Relaxed structures: CuBC4N4

In CuBC4N4, one N atom in 16 was replaced by Al or Br. All runs used one cell of 40 atoms, in which the atoms and the lattice relaxed.

Al substituting for N in CuBC4N4 (P-43m), 1 in 16, spin-polarized, relaxed in HSE06:
{"group": "R3m", "cell": {"a": 15.318, "c": 9.895}, "sites": [["Al", "3a", 0, 0, 0.7966], ["B", "3a", 0, 0, 0.4472], ["B", "9b", 0.003, 0.5015, 0.5154], ["C", "3a", 0, 0, 0.6062], ["C", "9b", 0.0004, 0.5002, 0.6758], ["C", "9b", 0.0569, 0.1138, 0.3988], ["C", "9b", 0.2217, 0.4435, 0.7977], ["C", "18c", 0.0537, 0.274, 0.7901], ["Cu", "3a", 0, 0, 0.0289], ["Cu", "9b", 0.1716, 0.3433, 0.326], ["N", "9b", 0.0992, 0.1985, 0.3752], ["N", "9b", 0.1404, 0.0702, 0.098], ["N", "9b", 0.1703, 0.3407, 0.1247], ["N", "18c", 0.1008, 0.4094, 0.4076]]}

Al substituting for N in CuBC4N4 (P-43m), 1 in 16, spin-polarized, relaxed in PBEsol:
{"group": "R3m", "cell": {"a": 15.123, "c": 9.758}, "sites": [["Al", "3a", 0, 0, 0.7991], ["B", "3a", 0, 0, 0.4441], ["B", "9b", 0.0036, 0.5018, 0.5159], ["C", "3a", 0, 0, 0.6053], ["C", "9b", 0.0003, 0.5001, 0.6782], ["C", "9b", 0.0576, 0.1151, 0.3969], ["C", "9b", 0.222, 0.444, 0.7976], ["C", "18c", 0.0523, 0.2729, 0.7898], ["Cu", "3a", 0, 0, 0.0338], ["Cu", "9b", 0.1721, 0.3442, 0.3262], ["N", "9b", 0.1011, 0.2022, 0.3747], ["N", "9b", 0.1377, 0.0689, 0.0972], ["N", "9b", 0.1711, 0.3422, 0.1299], ["N", "18c", 0.1025, 0.4083, 0.4049]]}

Al substituting for N in CuBC4N4 (P-43m), 1 in 16, spin-polarized, relaxed in r2SCAN:
{"group": "R3m", "cell": {"a": 15.138, "c": 9.823}, "sites": [["Al", "3a", 0, 0, 0.7942], ["B", "3a", 0, 0, 0.4424], ["B", "9b", 0.0022, 0.5011, 0.5177], ["C", "3a", 0, 0, 0.6026], ["C", "9b", 0.0576, 0.1151, 0.3945], ["C", "9b", 0.1675, 0.335, 0.0125], ["C", "9b", 0.2216, 0.1108, 0.1313], ["C", "18c", 0.0528, 0.274, 0.7921], ["Cu", "3a", 0, 0, 0.0247], ["Cu", "9b", 0.1727, 0.3455, 0.3262], ["N", "9b", 0.1008, 0.2015, 0.3726], ["N", "9b", 0.1378, 0.0689, 0.0961], ["N", "9b", 0.1723, 0.3446, 0.1292], ["N", "18c", 0.1016, 0.4086, 0.4073]]}

Al substituting for N in CuBC4N4 (P-43m), 1 in 16, spin-polarized, relaxed in r2SCAN+rVV10:
{"group": "R3m", "cell": {"a": 15.069, "c": 9.819}, "sites": [["Al", "3a", 0, 0, 0.792], ["B", "3a", 0, 0, 0.4402], ["B", "9b", 0.0016, 0.5008, 0.5192], ["C", "3a", 0, 0, 0.6003], ["C", "9b", 0.0577, 0.1154, 0.3923], ["C", "9b", 0.1682, 0.3364, 0.0137], ["C", "9b", 0.2211, 0.1105, 0.1314], ["C", "18c", 0.0528, 0.2742, 0.7938], ["Cu", "3a", 0, 0, 0.0221], ["Cu", "9b", 0.1733, 0.3466, 0.3262], ["N", "9b", 0.1011, 0.2023, 0.3708], ["N", "9b", 0.1373, 0.0686, 0.0943], ["N", "9b", 0.1733, 0.3466, 0.1303], ["N", "18c", 0.1016, 0.4086, 0.408]]}

Br substituting for N in CuBC4N4 (P-43m), 1 in 16, relaxed in HSE06:
40
Lattice="-5.4715 5.4393 -5.5888 -5.3726 -5.3712 5.5551 -5.441 5.4656 5.5847" pbc="T T T"
B -2.8 2.773 -2.803
B -8.146 8.116 -2.812
C -7.302 7.178 -1.852
C -3.739 3.615 -1.843
N -4.407 4.222 -1.135
N -6.695 6.513 -1.142
Cu -5.509 0.142 -0.02
Cu -10.775 5.412 -0.022
Cu -5.537 5.385 0.016
Br -9.305 1.627 0.77
N -11.89 4.25 1.143
N -6.671 -0.968 1.151
N -4.344 1.238 1.162
N -9.679 6.57 1.164
N -6.646 4.277 1.252
C -7.299 -1.64 1.836
C -3.63 1.821 1.844
C -12.563 3.62 1.828
C -9.096 7.284 1.848
C -7.243 3.678 2.031
C -9.178 1.729 2.601
B -8.08 2.835 3.079
C -3.6 -1.759 3.599
C -12.682 7.312 3.596
C -7.12 1.946 3.962
C -8.977 3.789 3.96
N -4.234 -1.094 4.286
N -4.299 4.282 4.276
N -6.634 6.614 4.278
N -12.018 6.677 4.284
N -9.711 4.447 4.547
N -6.46 1.215 4.551
Cu -5.662 5.251 5.241
N -6.603 4.31 6.626
N -9.743 1.177 6.712
C -7.246 3.667 7.323
C -9.075 1.842 7.366
B -8.148 2.767 8.265
C -8.968 -1.746 9.209
C -12.664 1.947 9.212

Br substituting for N in CuBC4N4 (P-43m), 1 in 16, relaxed in PBEsol:
40
Lattice="-5.3951 5.3947 -5.5156 -5.2736 -5.2749 5.5095 -5.3935 5.4004 5.5197" pbc="T T T"
B -2.768 2.749 -2.759
B -8.048 8.034 -2.754
C -3.71 3.588 -1.806
C -7.211 7.091 -1.801
N -4.391 4.202 -1.096
N -6.598 6.408 -1.092
Cu -5.439 0.157 -0.023
Cu -5.477 5.32 0.015
Cu -10.642 5.36 -0.022
Br -9.15 1.639 0.748
N -6.561 -0.901 1.11
N -4.334 1.22 1.127
N -11.697 4.238 1.114
N -9.58 6.468 1.126
N -6.539 4.258 1.218
C -7.183 -1.571 1.824
C -3.613 1.797 1.829
C -12.367 3.616 1.829
C -9.004 7.189 1.828
C -7.129 3.67 2.03
C -9.076 1.73 2.6
B -7.964 2.838 3.073
C -3.542 -1.709 3.569
C -12.505 7.262 3.571
C -7.031 1.921 3.94
C -8.876 3.775 3.942
N -4.194 -1.051 4.268
N -4.273 4.268 4.256
N -6.534 6.53 4.256
N -11.847 6.61 4.27
N -6.378 1.152 4.516
N -9.643 4.428 4.52
Cu -5.537 5.266 5.222
N -6.475 4.328 6.541
N -9.628 1.17 6.604
C -7.129 3.674 7.24
C -8.954 1.847 7.263
B -8.034 2.768 8.167
C -8.836 -1.678 9.142
C -12.478 1.965 9.141

Br substituting for N in CuBC4N4 (P-43m), 1 in 16, relaxed in r2SCAN:
40
Lattice="-5.4093 5.41 -5.5518 -5.2787 -5.2792 5.5476 -5.4097 5.4083 5.5506" pbc="T T T"
B -2.782 2.764 -2.774
B -8.064 8.045 -2.774
C -3.734 3.585 -1.811
C -7.241 7.093 -1.812
N -4.418 4.177 -1.097
N -6.649 6.41 -1.098
Cu -5.468 0.176 -0.028
Cu -5.511 5.316 0.021
Cu -10.651 5.358 -0.028
Br -9.151 1.679 0.762
N -6.602 -0.883 1.129
N -4.348 1.244 1.139
N -11.711 4.226 1.128
N -9.583 6.479 1.138
N -6.565 4.262 1.27
C -7.212 -1.549 1.846
C -3.623 1.802 1.841
C -12.377 3.616 1.845
C -9.025 7.203 1.84
C -7.145 3.682 2.084
C -9.087 1.738 2.617
B -7.984 2.842 3.123
C -7.092 -3.421 3.642
C -3.541 -1.703 3.561
C -12.53 7.286 3.561
C -7.043 1.929 3.993
C -8.898 3.783 3.992
N -4.192 -1.053 4.258
N -11.88 6.635 4.258
N -6.393 1.163 4.561
N -9.664 4.433 4.56
Cu -5.559 5.268 5.22
N -9.64 1.186 6.636
N -6.486 4.341 6.574
C -8.967 1.859 7.287
C -7.137 3.689 7.266
B -8.045 2.781 8.192
C -8.839 -1.675 9.193
N -9.545 -1.005 9.809
N -11.831 1.28 9.808
